Relaxed structures: Cd3Se2Te

Biaxial strain was applied to Cd3Se2Te in the (0001) plane. Positive strain is tensile. Indices refer to the conventional cell of the ordered crystal (P3m1). On the cubic axes of the simpler crystal in which Se and Te aren't told apart, (0001) is of the type {111}. The atoms and the rest of the lattice relaxed, so that the only stress is the imposed one.

Cd3Se2Te (P3m1), relaxed in PBEsol+D3(BJ) (GPAW):
{"group": "P3m1", "cell": {"a": 4.34, "c": 10.628}, "sites": [["Cd", "1a", 0, 0, 0.6533], ["Cd", "1b", "1/3", "2/3", 0.0144], ["Cd", "1c", "2/3", "1/3", 0.3325], ["Se", "1b", "1/3", "2/3", 0.2584], ["Se", "1c", "2/3", "1/3", 0.5781], ["Te", "1a", 0, 0, 0.9133]]}

Cd3Se2Te (P3m1), relaxed in LDA (CP2K):
{"group": "P3m1", "cell": {"a": 4.368, "c": 10.705}, "sites": [["Cd", "1a", 0, 0, 0.6528], ["Cd", "1b", "1/3", "2/3", 0.015], ["Cd", "1c", "2/3", "1/3", 0.3327], ["Se", "1b", "1/3", "2/3", 0.2584], ["Se", "1c", "2/3", "1/3", 0.5777], ["Te", "1a", 0, 0, 0.9134]]}

Cd3Se2Te (P3m1), +1% biaxial strain in the (0001) plane, relaxed in r2SCAN (our DFT code):
{"group": "P3m1", "cell": {"a": 4.482, "c": 10.776}, "sites": [["Cd", "1a", 0, 0, 0.6518], ["Cd", "1b", "1/3", "2/3", 0.0133], ["Cd", "1c", "2/3", "1/3", 0.3316], ["Se", "1b", "1/3", "2/3", 0.2595], ["Se", "1c", "2/3", "1/3", 0.5788], ["Te", "1a", 0, 0, 0.915]]}

Cd3Se2Te (P3m1), +1% biaxial strain in the (0001) plane, relaxed in PBEsol (our DFT code):
{"group": "P3m1", "cell": {"a": 4.441, "c": 10.676}, "sites": [["Cd", "1a", 0, 0, 0.6519], ["Cd", "1b", "1/3", "2/3", 0.0132], ["Cd", "1c", "2/3", "1/3", 0.3315], ["Se", "1b", "1/3", "2/3", 0.2594], ["Se", "1c", "2/3", "1/3", 0.579], ["Te", "1a", 0, 0, 0.915]]}

Cd3Se2Te (P3m1), +1% biaxial strain in the (0001) plane, relaxed in PBEsol+D3(BJ) (GPAW):
{"group": "P3m1", "cell": {"a": 4.383, "c": 10.527}, "sites": [["Cd", "1a", 0, 0, 0.6517], ["Cd", "1b", "1/3", "2/3", 0.013], ["Cd", "1c", "2/3", "1/3", 0.3311], ["Se", "1b", "1/3", "2/3", 0.26], ["Se", "1c", "2/3", "1/3", 0.5794], ["Te", "1a", 0, 0, 0.9147]]}

Cd3Se2Te (P3m1), +1% biaxial strain in the (0001) plane, relaxed in LDA (CP2K):
{"group": "P3m1", "cell": {"a": 4.412, "c": 10.605}, "sites": [["Cd", "1a", 0, 0, 0.6516], ["Cd", "1b", "1/3", "2/3", 0.0135], ["Cd", "1c", "2/3", "1/3", 0.3315], ["Se", "1b", "1/3", "2/3", 0.2597], ["Se", "1c", "2/3", "1/3", 0.5789], ["Te", "1a", 0, 0, 0.9148]]}

Cd3Se2Te (P3m1), +2% biaxial strain in the (0001) plane, relaxed in r2SCAN (our DFT code):
{"group": "P3m1", "cell": {"a": 4.526, "c": 10.685}, "sites": [["Cd", "1a", 0, 0, 0.6505], ["Cd", "1b", "1/3", "2/3", 0.012], ["Cd", "1c", "2/3", "1/3", 0.3305], ["Se", "1b", "1/3", "2/3", 0.2607], ["Se", "1c", "2/3", "1/3", 0.5799], ["Te", "1a", 0, 0, 0.9163]]}

Cd3Se2Te (P3m1), +2% biaxial strain in the (0001) plane, relaxed in PBEsol (our DFT code):
{"group": "P3m1", "cell": {"a": 4.485, "c": 10.584}, "sites": [["Cd", "1a", 0, 0, 0.6507], ["Cd", "1b", "1/3", "2/3", 0.0119], ["Cd", "1c", "2/3", "1/3", 0.3304], ["Se", "1b", "1/3", "2/3", 0.2606], ["Se", "1c", "2/3", "1/3", 0.5802], ["Te", "1a", 0, 0, 0.9163]]}

Cd3Se2Te (P3m1), +2% biaxial strain in the (0001) plane, relaxed in PBEsol+D3(BJ) (GPAW):
{"group": "P3m1", "cell": {"a": 4.427, "c": 10.426}, "sites": [["Cd", "1a", 0, 0, 0.6502], ["Cd", "1b", "1/3", "2/3", 0.0116], ["Cd", "1c", "2/3", "1/3", 0.3297], ["Se", "1b", "1/3", "2/3", 0.2615], ["Se", "1c", "2/3", "1/3", 0.5808], ["Te", "1a", 0, 0, 0.9162]]}

Cd3Se2Te (P3m1), +2% biaxial strain in the (0001) plane, relaxed in LDA (CP2K):
{"group": "P3m1", "cell": {"a": 4.455, "c": 10.51}, "sites": [["Cd", "1a", 0, 0, 0.6504], ["Cd", "1b", "1/3", "2/3", 0.0122], ["Cd", "1c", "2/3", "1/3", 0.3303], ["Se", "1b", "1/3", "2/3", 0.2609], ["Se", "1c", "2/3", "1/3", 0.5801], ["Te", "1a", 0, 0, 0.9162]]}

Cd3Se2Te (P3m1), +3% biaxial strain in the (0001) plane, relaxed in r2SCAN (our DFT code):
{"group": "P3m1", "cell": {"a": 4.571, "c": 10.596}, "sites": [["Cd", "1a", 0, 0, 0.6494], ["Cd", "1b", "1/3", "2/3", 0.0108], ["Cd", "1c", "2/3", "1/3", 0.3295], ["Se", "1b", "1/3", "2/3", 0.2618], ["Se", "1c", "2/3", "1/3", 0.581], ["Te", "1a", 0, 0, 0.9176]]}

Cd3Se2Te (P3m1), +3% biaxial strain in the (0001) plane, relaxed in PBEsol (our DFT code):
{"group": "P3m1", "cell": {"a": 4.529, "c": 10.495}, "sites": [["Cd", "1a", 0, 0, 0.6495], ["Cd", "1b", "1/3", "2/3", 0.0107], ["Cd", "1c", "2/3", "1/3", 0.3293], ["Se", "1b", "1/3", "2/3", 0.2617], ["Se", "1c", "2/3", "1/3", 0.5813], ["Te", "1a", 0, 0, 0.9175]]}

Cd3Se2Te (P3m1), +3% biaxial strain in the (0001) plane, relaxed in PBEsol+D3(BJ) (GPAW):
{"group": "P3m1", "cell": {"a": 4.47, "c": 10.327}, "sites": [["Cd", "1a", 0, 0, 0.6487], ["Cd", "1b", "1/3", "2/3", 0.0102], ["Cd", "1c", "2/3", "1/3", 0.3284], ["Se", "1b", "1/3", "2/3", 0.2629], ["Se", "1c", "2/3", "1/3", 0.5821], ["Te", "1a", 0, 0, 0.9176]]}

Cd3Se2Te (P3m1), +3% biaxial strain in the (0001) plane, relaxed in LDA (CP2K):
{"group": "P3m1", "cell": {"a": 4.499, "c": 10.419}, "sites": [["Cd", "1a", 0, 0, 0.6491], ["Cd", "1b", "1/3", "2/3", 0.0109], ["Cd", "1c", "2/3", "1/3", 0.3291], ["Se", "1b", "1/3", "2/3", 0.2621], ["Se", "1c", "2/3", "1/3", 0.5813], ["Te", "1a", 0, 0, 0.9175]]}

Cd3Se2Te (P3m1), +3% biaxial strain in the (0001) plane, other dimensions held, relaxed in r2SCAN (our DFT code):
{"group": "P3m1", "cell": {"a": 4.571, "c": 10.869}, "sites": [["Cd", "1a", 0, 0, 0.6518], ["Cd", "1b", "1/3", "2/3", 0.0122], ["Cd", "1c", "2/3", "1/3", 0.3315], ["Se", "1b", "1/3", "2/3", 0.2593], ["Se", "1c", "2/3", "1/3", 0.5791], ["Te", "1a", 0, 0, 0.9162]]}

Cd3Se2Te (P3m1), +3% biaxial strain in the (0001) plane, other dimensions held, relaxed in PBEsol (our DFT code):
{"group": "P3m1", "cell": {"a": 4.529, "c": 10.77}, "sites": [["Cd", "1a", 0, 0, 0.652], ["Cd", "1b", "1/3", "2/3", 0.012], ["Cd", "1c", "2/3", "1/3", 0.3314], ["Se", "1b", "1/3", "2/3", 0.2591], ["Se", "1c", "2/3", "1/3", 0.5793], ["Te", "1a", 0, 0, 0.9162]]}

Cd3Se2Te (P3m1), +3% biaxial strain in the (0001) plane, other dimensions held, relaxed in PBEsol+D3(BJ) (GPAW):
{"group": "P3m1", "cell": {"a": 4.47, "c": 10.628}, "sites": [["Cd", "1a", 0, 0, 0.6518], ["Cd", "1b", "1/3", "2/3", 0.0118], ["Cd", "1c", "2/3", "1/3", 0.3309], ["Se", "1b", "1/3", "2/3", 0.2597], ["Se", "1c", "2/3", "1/3", 0.5798], ["Te", "1a", 0, 0, 0.916]]}

Cd3Se2Te (P3m1), +3% biaxial strain in the (0001) plane, other dimensions held, relaxed in LDA (CP2K):
{"group": "P3m1", "cell": {"a": 4.499, "c": 10.705}, "sites": [["Cd", "1a", 0, 0, 0.6516], ["Cd", "1b", "1/3", "2/3", 0.0125], ["Cd", "1c", "2/3", "1/3", 0.3312], ["Se", "1b", "1/3", "2/3", 0.2594], ["Se", "1c", "2/3", "1/3", 0.5792], ["Te", "1a", 0, 0, 0.9161]]}
